Crystal record: Ca2PtNi3P4 (P-4m2)

This crystal was modelled from Ca2CoNi3P4 (P-4m2) by replacing Co by Pt.

How was it computed?
The geometry is from PBEsol (our DFT code, 420 eV cutoff) under symmetry constraints. Values from the hybrid HSE06 (our DFT code) and the machine-learned potential PET-OMat-S follow a separate relaxation.

Computing times, on virtual CPUs of a shared Intel Xeon server
Method | k-points | One run
PBEsol (our DFT code) | 8×8×4 | 2.1 min on 2 CPUs
r2SCAN (VASP) | 8×8×4 | not given
HSE06 (our DFT code) | 8×8×4 | 4.4 min on 8 CPUs
PET-OMat-S | n/a | under 1 s on 1 CPU
PBEsol+DMFT (w2dynamics) | 10×10×4 | not given
One run is the wall time to compute the 10-atom cell from scratch, at fixed geometry with those k-points, plus any analysis of its bands, orbitals and charges, which differs between methods. DMFT's k-points and times are for primitive cells, which can have fewer atoms, and one run covers its bands and all the iterations of its loop.

The properties listed below are for a state with no moment on Ni. The formation energy's elemental references include orthorhombic P. HSE06 tends to make a metal's bands too wide and its moments too large, so a GGA is often nearer to measurement. The density of states is a broadened average over interpolated bands, and can be 20% or more from the value at the Fermi level itself.

Where are the atoms?
data_Ca2PtNi3P4
_symmetry_space_group_name_H-M 'P-4m2'
_symmetry_Int_Tables_number 115
_cell_length_a 3.964
_cell_length_b 3.964
_cell_length_c 9.316
_cell_angle_alpha 90
_cell_angle_beta 90
_cell_angle_gamma 90
loop_
_atom_site_label
_atom_site_fract_x
_atom_site_fract_y
_atom_site_fract_z
P1 0.5 0.5 0.5
P2 0 0 0.5
P3 0.5 0 0.1444
Ca1 0 0.5 0.2595
Pt1 0 0 0
Ni1 0.5 0.5 0
Ni2 0.5 0 0.3836

What is known of its stability?
At 0 K, PET-OMat-S finds no imaginary vibration in a supercell of 40 atoms.

What does the calculation predict?
Property | PBEsol | HSE06 | PET-OMat-S
Formation energy (eV/atom) | −0.898 | −0.844 | −0.822
Volume per atom (Å³) | 14.64 | 14.87 | 15.20
Bulk modulus (GPa) | n/a | n/a | 123
Density of states at E_F (states/eV per atom) | 0.53 | 0.40 | n/a

It has no band gap in PBEsol. It has none in HSE06 either. Dynamical mean-field theory (PBEsol+DMFT in w2dynamics; U = 8.5 eV and J = 0.93 eV on Ni d; a static U of 2 eV on P p) describes the paramagnet at 600 K. Such results depend on U and J, and some true Mott insulators stay metals. The paramagnet is a Fermi liquid. It has a mass enhancement of 1.2 and no large unscreened d moment.